Relaxed structures: CoI3

Sheets with different numbers of (0001) layers were taken from layered CoI3, stacked as in the bulk. Each sheet stands free in vacuum, and its atoms and in-plane lattice relaxed.

CoI3 (R-3), relaxed in r2SCAN+rVV10:
{"group": "R-3", "cell": {"a": 6.641, "c": 19.468}, "sites": [["Co", "6c", 0, 0, 0.1662], ["I", "18f", 0.0017, 0.6429, 0.4246]]}

CoI3 (R-3), relaxed in rVV10:
{"group": "R-3", "cell": {"a": 6.727, "c": 19.187}, "sites": [["Co", "6c", 0, 0, 0.1659], ["I", "18f", 0.0025, 0.6456, 0.4224]]}

A sheet of CoI3 (R-3), 1 layer, relaxed in r2SCAN+rVV10:
8
Lattice="6.6428 0 0 -3.3214 5.7529 0 0 0 15.9775" pbc="T T F"
I 2.128 0.149 6.519
I 5.45 1.769 6.519
I 2.386 3.835 6.519
Co 0 0 7.989
Co 3.321 1.918 7.989
I 4.514 0.149 9.458
I 1.193 1.769 9.458
I 4.257 3.835 9.458

A sheet of CoI3 (R-3), 1 layer, relaxed in rVV10:
8
Lattice="6.7078 0 0 -3.3539 5.8091 0 0 0 15.9775" pbc="T T F"
I 2.155 0.14 6.492
I 5.509 1.796 6.492
I 2.398 3.873 6.492
Co 0 0 7.989
Co 3.354 1.936 7.989
I 4.553 0.14 9.486
I 1.199 1.796 9.486
I 4.31 3.873 9.486

A sheet of CoI3 (R-3), 2 layers, relaxed in r2SCAN+rVV10:
16
Lattice="6.6423 0 0 -3.3211 5.7524 0 0 0 22.362" pbc="T T F"
I 2.13 0.15 6.452
I 5.447 1.77 6.452
I 2.386 3.832 6.452
Co 0 0 7.918
Co 3.321 1.917 7.927
I 4.516 0.138 9.391
I 1.183 1.773 9.391
I 4.265 3.841 9.391
I -1.183 2.062 12.971
I 2.127 3.696 12.971
I -0.943 5.746 12.971
Co 3.321 1.917 14.435
Co 0 3.835 14.444
I 4.256 0.003 15.91
I 1.195 2.065 15.91
I 4.512 3.684 15.91

A sheet of CoI3 (R-3), 2 layers, relaxed in rVV10:
16
Lattice="6.7158 0 0 -3.3579 5.8161 0 0 0 22.362" pbc="T T F"
I 2.16 0.144 6.469
I 5.511 1.798 6.469
I 2.403 3.873 6.469
Co 0 0 7.96
Co 3.358 1.939 7.973
I 4.56 0.124 9.456
I 1.186 1.805 9.456
I 4.329 3.887 9.456
I -1.186 2.072 12.906
I 2.156 3.753 12.906
I -0.971 5.807 12.906
Co 3.358 1.939 14.389
Co 0 3.877 14.402
I 4.313 0.004 15.893
I 1.205 2.079 15.893
I 4.556 3.733 15.893

A sheet of CoI3 (R-3), 3 layers, relaxed in r2SCAN+rVV10:
24
Lattice="6.6425 0 0 -3.3213 5.7526 0 0 0 28.7464" pbc="T T F"
I 2.13 0.151 6.421
I 5.447 1.769 6.421
I 2.387 3.832 6.421
Co 0 0 7.886
Co 3.321 1.918 7.895
I 4.516 0.138 9.358
I 1.183 1.772 9.358
I 4.265 3.842 9.358
I -1.18 2.064 12.906
I 2.124 3.698 12.906
I -0.943 5.742 12.906
Co 3.321 1.918 14.364
Co 0 3.835 14.383
I 4.265 0.01 15.84
I 1.198 2.054 15.84
I 4.501 3.688 15.84
I -0.944 1.911 19.389
I 2.138 3.98 19.389
I -1.195 5.614 19.389
Co 0 0 20.86
Co 0 3.835 20.851
I 0.934 1.92 22.325
I -2.125 3.983 22.325
I 1.191 5.602 22.325

A sheet of CoI3 (R-3), 3 layers, relaxed in rVV10:
24
Lattice="6.7206 0 0 -3.3603 5.8202 0 0 0 28.7464" pbc="T T F"
I 2.161 0.145 6.489
I 5.514 1.799 6.489
I 2.405 3.876 6.489
Co 0 0 7.979
Co 3.36 1.94 7.993
I 4.563 0.124 9.473
I 1.186 1.807 9.473
I 4.332 3.89 9.473
I -1.181 2.076 12.885
I 2.153 3.759 12.885
I -0.972 5.805 12.885
Co 3.36 1.94 14.357
Co 0 3.88 14.39
I 4.332 0.015 15.862
I 1.208 2.061 15.862
I 4.541 3.744 15.862
I -0.971 1.93 19.273
I 2.174 4.014 19.273
I -1.203 5.696 19.273
Co 0 0 20.768
Co 0 3.88 20.754
I 0.955 1.944 22.258
I -2.154 4.021 22.258
I 1.199 5.675 22.258
